Crystal record: TiRu2 (Fd-3m)

TiRu2 was derived from TiCo2 (Fd-3m) by replacing Co by Ru.

r2SCAN: meta-GGA DFT (our DFT code), gave the structure
HSE06: hybrid DFT (our DFT code), relaxed for itself
PBEsol: plane-wave DFT (our DFT code), relaxed for itself
HISS+SOC: hybrid DFT (our DFT code), relaxed for itself

Computing times, on virtual CPUs of a shared AMD EPYC server
Method | k-points | One run
r2SCAN (our DFT code) | 9×9×9 | 30 s on 1 CPU
r2SCAN (GPAW) | 9×9×9 | not given
PBEsol (our DFT code) | 9×9×9 | 15 s on 1 CPU
TPSS (VASP) | 9×9×9 | not given
MS1 (VASP) | 9×9×9 | not given
HSE06 (our DFT code) | 7×7×7 | 40 s on 4 CPUs
HISS+SOC (our DFT code) | 7×7×7 | 2 min on 16 CPUs
RPA@r2SCAN (VASP) | n/a | not given
One run is the wall time to compute the 6-atom cell from scratch, at fixed geometry with those k-points, plus any analysis of its bands, orbitals and charges, which differs between methods. The RPA's time for a cell covers about twenty starts of its program, on the primitive cell and several k-meshes, which count as one run.

A machine-learned potential finds that this structure, once disturbed, distorts and gains at least 14 meV per atom. HSE06 tends to make a metal's bands too wide and its moments too large, so a GGA is often nearer to measurement. HISS+SOC tends to make a metal's bands too wide and its moments too large, so a GGA is often nearer to measurement. HISS is a doubly range-separated hybrid on PBE, with exact exchange only at middle range. The density of states is a broadened average over interpolated bands, and can be 20% or more from the value at the Fermi level itself.

The crystal is cubic (Fd-3m). Its primitive cell in POSCAR format:
TiRu2
1.0
0 3.565 3.565
3.565 0 3.565
3.565 3.565 0
Ti Ru
2 4
Direct
0.75 0.75 0.75
0.5 0.5 0.5
0.125 0.125 0.125
0.625 0.125 0.125
0.125 0.125 0.625
0.125 0.625 0.125

At 0 K, r2SCAN finds it unstable, with imaginary vibration at the zone centre (down to 69i cm⁻¹). The RPA's numerical error is about 5 meV per atom in a crystal with a clear gap and 15 in one without, or at times three times that, so it doesn't resolve smaller differences. In RPA@r2SCAN (VASP), at the r2SCAN geometry, this crystal's formation energy from the elements is −0.114 eV/atom.

Property | r2SCAN | HSE06 | PBEsol | HISS+SOC
Formation energy (eV/atom) | −0.178 | −0.170 | −0.137 | n/a
Volume per atom (Å³) | 15.10 | 14.83 | 14.88 | 14.73
Bulk modulus (GPa) | n/a | 259 | 248 | 263
Density of states at E_F (states/eV per atom) | 1.18 | 0.93 | 1.21 | 0.79
Shear modulus (GPa) | n/a | 57 | 73 | 35
Debye temperature from elasticity (K) | n/a | 339 | 382 | 266
Highest phonon at Γ (cm⁻¹) | 319 | 314 | 330 | 319

It has no band gap in r2SCAN, and the states at the Fermi level are mainly Ru d and Ti d. It has none in HSE06 or HISS+SOC either. The machine-learned potential SevenNet-0 disagrees on the highest TO phonon at Γ, giving 416 cm⁻¹.